Relaxed structures: SrCa8Sb6

One point defect at a time was put into SrCa8Sb6: Sb vacancy; Ar interstitial. The perfect cell has 30 atoms. Its lattice was held, and the atoms relaxed.

SrCa8Sb6 (R-3), relaxed in HSE06:
{"group": "R-3", "cell": {"a": 8.873, "c": 23.066}, "sites": [["Ca", "6c", 0, 0, 0.3331], ["Ca", "18f", 0.0011, 0.6655, 0.7821], ["Sb", "18f", 0.0009, 0.6631, 0.9237], ["Sr", "3a", 0, 0, 0]]}

SrCa8Sb6 (R-3), relaxed in r2SCAN:
{"group": "R-3", "cell": {"a": 8.858, "c": 23.118}, "sites": [["Ca", "6c", 0, 0, 0.3331], ["Ca", "18f", 0.0012, 0.3321, 0.1156], ["Sb", "18f", 0.0009, 0.3379, 0.9234], ["Sr", "3a", 0, 0, 0]]}

A neutral Sb vacancy in SrCa8Sb6 (R-3), 30-atom cell, spin-polarized, relaxed in HSE06:
29
Lattice="-8.8728 0 0 4.4364 -7.6841 0 4.4364 -2.5614 15.3774" pbc="T T T"
Sb -1.446 -7.685 1.818
Sb 2.94 -5.098 1.775
Sb -1.487 -2.6 1.791
Ca 1.502 -7.692 2.663
Ca -2.975 -5.131 2.674
Ca 1.481 -2.558 2.678
Ca 2.957 -5.115 5.018
Ca -1.455 -7.671 5.058
Ca -1.473 -2.589 5.051
Sb 1.539 -7.668 5.983
Sb -3.031 -5.127 6.01
Sb 1.529 -2.577 5.984
Ca 4.542 -7.875 7.666
Sr -0.126 -5.124 7.733
Ca -4.325 -2.364 7.7
Sb -1.567 -7.712 9.435
Sb -1.458 -2.466 9.43
Ca 1.493 -7.503 10.337
Ca -3.17 -5.041 10.263
Ca 1.624 -2.798 10.3
Ca -1.49 -7.699 12.635
Ca -1.482 -2.574 12.621
Ca 2.932 -5.113 12.815
Sb 1.49 -7.682 13.619
Sb -2.95 -5.158 13.588
Sb 1.43 -2.552 13.631
Sr 0.016 -10.239 15.356
Ca 4.443 -7.711 15.362
Ca -0.039 -5.127 15.352

A neutral Sb vacancy in SrCa8Sb6 (R-3), 30-atom cell, spin-polarized, relaxed in PBEsol (doubtful: it relaxed to a cell whose proportions differ from the given one's by over 8%):
29
Lattice="-8.9636 0 0 4.4818 -7.7627 0 4.4818 -2.5876 14.2041" pbc="T T T"
Sb 2.967 -5.142 1.524
Sb -1.462 -7.763 1.622
Sb -1.51 -2.626 1.597
Ca 1.511 -7.766 2.359
Ca -3.005 -5.182 2.378
Ca 1.492 -2.584 2.378
Ca 2.985 -5.169 4.678
Ca -1.473 -7.743 4.805
Ca -1.486 -2.614 4.799
Sb 1.57 -7.733 5.612
Sb -3.095 -5.176 5.648
Sb 1.564 -2.615 5.616
Ca 4.554 -7.899 7.072
Sr -0.067 -5.176 7.133
Ca -4.413 -2.447 7.082
Sb -1.536 -7.778 8.645
Sb -1.494 -2.541 8.624
Ca 1.539 -7.665 9.427
Ca -3.171 -5.147 9.361
Ca 1.588 -2.706 9.42
Ca -1.495 -7.769 11.809
Ca -1.509 -2.602 11.767
Ca 2.971 -5.165 11.93
Sb 1.517 -7.744 12.625
Sb -2.985 -5.209 12.59
Sb 1.439 -2.585 12.633
Ca 4.474 -7.782 14.193
Ca -0.03 -5.166 14.189
Sr -4.464 -2.588 14.185

A neutral Sb vacancy in SrCa8Sb6 (R-3), 30-atom cell, spin-polarized, relaxed in r2SCAN:
29
Lattice="-8.858 0 0 4.429 -7.6712 0 4.429 -2.5571 15.4122" pbc="T T T"
Sb -1.444 -7.671 1.834
Sb 2.934 -5.087 1.789
Sb -1.485 -2.595 1.813
Ca 1.499 -7.677 2.683
Ca -2.971 -5.123 2.695
Ca 1.479 -2.552 2.699
Ca 2.951 -5.106 5.032
Ca -1.453 -7.657 5.073
Ca -1.47 -2.585 5.068
Sb 1.537 -7.655 5.994
Sb -3.028 -5.118 6.024
Sb 1.527 -2.572 5.999
Ca 4.533 -7.861 7.692
Ca -4.317 -2.359 7.721
Sr -0.121 -5.118 7.754
Sb -1.553 -7.704 9.463
Sb -1.462 -2.47 9.457
Ca -3.162 -5.047 10.277
Ca 1.611 -2.787 10.321
Ca 1.501 -7.493 10.354
Ca -1.483 -2.569 12.641
Ca -1.487 -7.685 12.655
Ca 2.927 -5.102 12.809
Sb 1.488 -7.664 13.632
Sb -2.949 -5.148 13.6
Sb 1.427 -2.549 13.645
Sr 0.013 -10.224 15.391
Ca 4.432 -7.693 15.394
Ca -0.035 -5.118 15.387

A neutral Ar interstitial in SrCa8Sb6 (R-3), 30-atom cell, relaxed in HSE06:
{"group": "R3", "cell": {"a": 8.873, "c": 46.132}, "sites": [["Ar", "3a", 0, 0, 0.5828], ["Ca", "3a", 0, 0, 0.166], ["Ca", "3a", 0, 0, 0.3339], ["Ca", "3a", 0, 0, 0.668], ["Ca", "3a", 0, 0, 0.8331], ["Ca", "9b", 0.0006, 0.6688, 0.0578], ["Ca", "9b", 0.0012, 0.339, 0.6097], ["Ca", "9b", 0.0018, 0.3338, 0.4423], ["Ca", "9b", 0.0029, 0.6682, 0.8903], ["Sb", "9b", 0.0011, 0.3398, 0.5373], ["Sb", "9b", 0.0019, 0.6644, 0.9627], ["Sb", "9b", 0.0038, 0.669, 0.7949], ["Sb", "9b", 0.0046, 0.3339, 0.3718], ["Sr", "3a", 0, 0, 0.0006], ["Sr", "3a", 0, 0, 0.4989]]}

A neutral Ar interstitial in SrCa8Sb6 (R-3), 30-atom cell, relaxed in PBEsol (doubtful: it relaxed to a cell whose proportions differ from the given one's by over 8%):
{"group": "R3", "cell": {"a": 8.964, "c": 42.612}, "sites": [["Ar", "3a", 0, 0, 0.4176], ["Ca", "3a", 0, 0, 0.1669], ["Ca", "3a", 0, 0, 0.3316], ["Ca", "3a", 0, 0, 0.6661], ["Ca", "3a", 0, 0, 0.8339], ["Ca", "9b", 0.0004, 0.3321, 0.2217], ["Ca", "9b", 0.0011, 0.6653, 0.4457], ["Ca", "9b", 0.002, 0.6679, 0.6115], ["Ca", "9b", 0.0046, 0.3341, 0.7209], ["Sb", "9b", 0.0011, 0.3384, 0.963], ["Sb", "9b", 0.0012, 0.6644, 0.5369], ["Sb", "9b", 0.0044, 0.6694, 0.3692], ["Sb", "9b", 0.0067, 0.3342, 0.7974], ["Sr", "3a", 0, 0, 0.5013], ["Sr", "3a", 0, 0, 0.9994]]}

A neutral Ar interstitial in SrCa8Sb6 (R-3), 30-atom cell, relaxed in r2SCAN:
{"group": "R3", "cell": {"a": 8.858, "c": 46.237}, "sites": [["Ar", "3a", 0, 0, 0.4172], ["Ca", "3a", 0, 0, 0.1669], ["Ca", "3a", 0, 0, 0.3319], ["Ca", "3a", 0, 0, 0.6661], ["Ca", "3a", 0, 0, 0.8339], ["Ca", "9b", 0.0004, 0.3353, 0.8912], ["Ca", "9b", 0.0007, 0.6689, 0.7762], ["Ca", "9b", 0.0024, 0.6673, 0.6087], ["Ca", "9b", 0.0052, 0.3347, 0.7237], ["Sb", "9b", 0.0007, 0.3382, 0.9614], ["Sb", "9b", 0.0015, 0.6643, 0.5386], ["Sb", "9b", 0.0043, 0.6686, 0.3708], ["Sb", "9b", 0.0071, 0.3344, 0.7959], ["Sr", "3a", 0, 0, 0.5011], ["Sr", "3a", 0, 0, 0.9994]]}
